Relaxed structures: NiPt

One point defect at a time was put into NiPt: Pt-on-Ni antisite (next to 6 Ni and 6 Pt); Pt vacancy (site 2 of 3). The perfect cell has 36 atoms. Its lattice was held, and the atoms relaxed.

A neutral Pt-on-Ni antisite (next to 6 Ni and 6 Pt) in NiPt (P2/m), 36-atom cell, spin-polarized, relaxed in PBEsol:
{"group": "P2/m", "cell": {"a": 6.426, "b": 8.053, "c": 8.967, "beta": 91.78}, "sites": [["Ni", "1c", 0, 0, 0.5], ["Ni", "2i", 0, 0.3357, 0], ["Ni", "2k", 0, 0.3354, 0.5], ["Ni", "2m", 0.3379, 0, 0.3287], ["Ni", "2n", 0.3282, 0.5, 0.0878], ["Ni", "4o", 0.329, 0.1705, 0.0886], ["Ni", "4o", 0.3391, 0.3344, 0.3285], ["Pt", "1a", 0, 0, 0], ["Pt", "2m", 0.348, 0, 0.8438], ["Pt", "2n", 0.0146, 0.5, 0.25], ["Pt", "2n", 0.3288, 0.5, 0.5778], ["Pt", "4o", 0.0143, 0.1688, 0.2557], ["Pt", "4o", 0.3291, 0.167, 0.5769], ["Pt", "4o", 0.3405, 0.334, 0.8462]]}

A neutral Pt-on-Ni antisite (next to 6 Ni and 6 Pt) in NiPt (P2/m), 36-atom cell, spin-polarized, relaxed in r2SCAN:
{"group": "P2/m", "cell": {"a": 6.479, "b": 8.115, "c": 9.044, "beta": 91.55}, "sites": [["Ni", "1c", 0, 0, 0.5], ["Ni", "2i", 0, 0.3357, 0], ["Ni", "2k", 0, 0.3354, 0.5], ["Ni", "2m", 0.3385, 0, 0.3286], ["Ni", "2n", 0.3312, 0.5, 0.0871], ["Ni", "4o", 0.3312, 0.1697, 0.0881], ["Ni", "4o", 0.3392, 0.3342, 0.3281], ["Pt", "1a", 0, 0, 0], ["Pt", "2m", 0.3449, 0, 0.8448], ["Pt", "2n", 0.0189, 0.5, 0.2525], ["Pt", "2n", 0.3308, 0.5, 0.5793], ["Pt", "4o", 0.0191, 0.1687, 0.2579], ["Pt", "4o", 0.331, 0.1671, 0.579], ["Pt", "4o", 0.3362, 0.3339, 0.8478]]}

A neutral Pt vacancy (site 2 of 3) in NiPt (P2/m), 36-atom cell, spin-polarized, relaxed in PBEsol:
35
Lattice="6.4255 0 -0.0317 0 8.0526 0 -0.2344 0 8.9635" pbc="T T T"
Ni 0.003 0.045 0.04
Ni 0.003 2.639 0.04
Ni 0.019 5.368 0.015
Ni 2.026 1.342 0.82
Ni 2.073 3.996 0.799
Ni 2.073 6.74 0.799
Pt 4.219 0.024 1.37
Pt 4.219 2.661 1.37
Pt 4.198 5.368 1.355
Pt 0.023 3.958 2.23
Pt 0.023 6.778 2.23
Ni 2.041 0.051 2.92
Ni 2.041 2.634 2.92
Ni 2.063 5.368 2.918
Pt 4.239 1.342 3.732
Pt 4.217 4.015 3.744
Pt 4.217 6.722 3.744
Ni -0.11 0.033 4.432
Ni -0.11 2.651 4.432
Ni 6.298 5.368 4.434
Pt 1.974 1.342 5.161
Pt 1.974 4.025 5.159
Pt 1.974 6.712 5.159
Ni 4.108 0.004 5.987
Ni 4.108 2.681 5.987
Ni 4.103 5.368 5.992
Pt 6.171 1.342 6.69
Pt 6.169 4.026 6.7
Pt 6.169 6.711 6.7
Pt 2.001 0.004 7.592
Pt 2.001 2.68 7.592
Pt 2.01 5.368 7.594
Ni 4.13 1.342 8.166
Ni 4.121 4.016 8.167
Ni 4.121 6.721 8.167

A neutral Pt vacancy (site 2 of 3) in NiPt (P2/m), 36-atom cell, spin-polarized, relaxed in r2SCAN:
35
Lattice="6.4786 0 -0.0191 0 8.1146 0 -0.2184 0 9.0413" pbc="T T T"
Ni 0.021 0.051 0.043
Ni 0.021 2.654 0.043
Ni 0.03 5.41 0.011
Ni 2.082 1.352 0.797
Ni 2.128 4.006 0.816
Ni 2.128 6.814 0.816
Pt 4.307 0.021 1.391
Pt 4.307 2.684 1.391
Pt 4.272 5.41 1.365
Pt 0.064 3.993 2.274
Pt 0.064 6.826 2.274
Ni 2.074 0.08 2.932
Ni 2.074 2.625 2.932
Ni 2.099 5.41 2.93
Pt 4.261 1.352 3.78
Pt 4.273 4.046 3.79
Pt 4.273 6.774 3.79
Ni 6.367 0.043 4.459
Ni 6.367 2.662 4.459
Ni 6.364 5.41 4.482
Pt 1.981 1.352 5.194
Pt 2.005 4.059 5.204
Pt 2.005 6.76 5.204
Ni 4.142 0.003 6.063
Ni 4.142 2.701 6.063
Ni 4.133 5.41 6.066
Pt 6.199 1.352 6.741
Pt 6.193 4.061 6.763
Pt 6.193 6.759 6.763
Pt 1.995 0.003 7.656
Pt 1.995 2.702 7.656
Pt 1.998 5.41 7.674
Ni 4.151 1.352 8.25
Ni 4.135 4.04 8.255
Ni 4.135 6.779 8.255
